ZnPt2Si2 (C2/m)

This crystal was built from MgPt2Si2 (C2/m) by replacing Mg by Zn.

The DFT code relaxed the cell in r2SCAN, with the DFT code's soft PAW datasets, plane waves to 500 eV, Gaussian smearing of 0.1 eV. A copy was also relaxed with the hybrid HSE06.

Computing times, on virtual CPUs of a shared AMD EPYC server
Method | k-points | One run
r2SCAN | 10×10×9 | 97 s on 1 CPU
r2SCAN+SOC | 10×10×9 | 1.9 min on 2 CPUs
HSE06 | 8×8×7 | 58 s on 4 CPUs
HSE12 | 8×8×7 | 53 s on 4 CPUs
One run is the wall time to compute the 5-atom cell from scratch, at fixed geometry with those k-points, plus any analysis of its bands, orbitals and charges, which differs between methods.

The plasma energy is the unscreened one, from the bands' slopes on the Fermi surface, which was sampled on a fine grid of its own, and not on the k-mesh. It is not the plasmon's energy, which is shifted by transitions between bands. Among metals that have been measured, Drude fits to optical data mostly come within 10% of such values for simple and noble metals. They are up to about 40% lower for transition metals and their compounds, and lower still for strongly correlated ones. The mean over directions is a root mean square. Spin-orbit coupling can matter with Pt: in tests on metals with 5d elements, it lowered the plasma energy by 5% typically and 17% at most. The resistivity is only the part that phonons cause in a perfect, ordered crystal, by the Boltzmann equation with harmonic phonons and no thermal expansion. In tests, half of 74 compounds measured 1.1 to 2 times r2SCAN's value, or 1.2 to 2.1 times PBEsol's, in part from their defects. A quarter measured more, carbides often several times as much, and a few about a third less than was computed. Spin-orbit coupling is left out, and can matter with Pt: in tests with Ta, W, Re, Ir and Pt, leaving it out put the resistivity 4 to 36% low. The mean over directions is the inverse of the mean conductivity, and is near a polycrystal's value. HSE06 tends to make a metal's bands too wide and its moments too large, so a GGA is often nearer to measurement.

The crystal is monoclinic (C2/m). Its primitive cell in POSCAR format:
ZnPt2Si2
1.0
2.7329 -3.418 0.1951
2.7329 3.418 0.1951
-1.6948 0 4.1751
Zn Si Pt
1 2 2
Direct
0 0 0
0.3859 0.3859 0.7267
0.6141 0.6141 0.2733
0.795 0.205 0.5
0.205 0.795 0.5

At 0 K, r2SCAN finds no imaginary vibration in a supercell of 135 atoms, though the machine-learned potential MACE-MPA-0 finds a vibration that is very soft or unstable.

Property | r2SCAN | HSE06
Formation energy (eV/atom) | −0.538 | −0.628
Volume per atom (Å³) | 16.05 | 16.01
Resistivity from phonons at 300 K (mean over directions), in μΩ cm | 22.3 | n/a
Drude plasma energy (mean over directions), in eV | 4.43 | n/a

It has no band gap in r2SCAN. It has none in HSE06 or HSE12 either.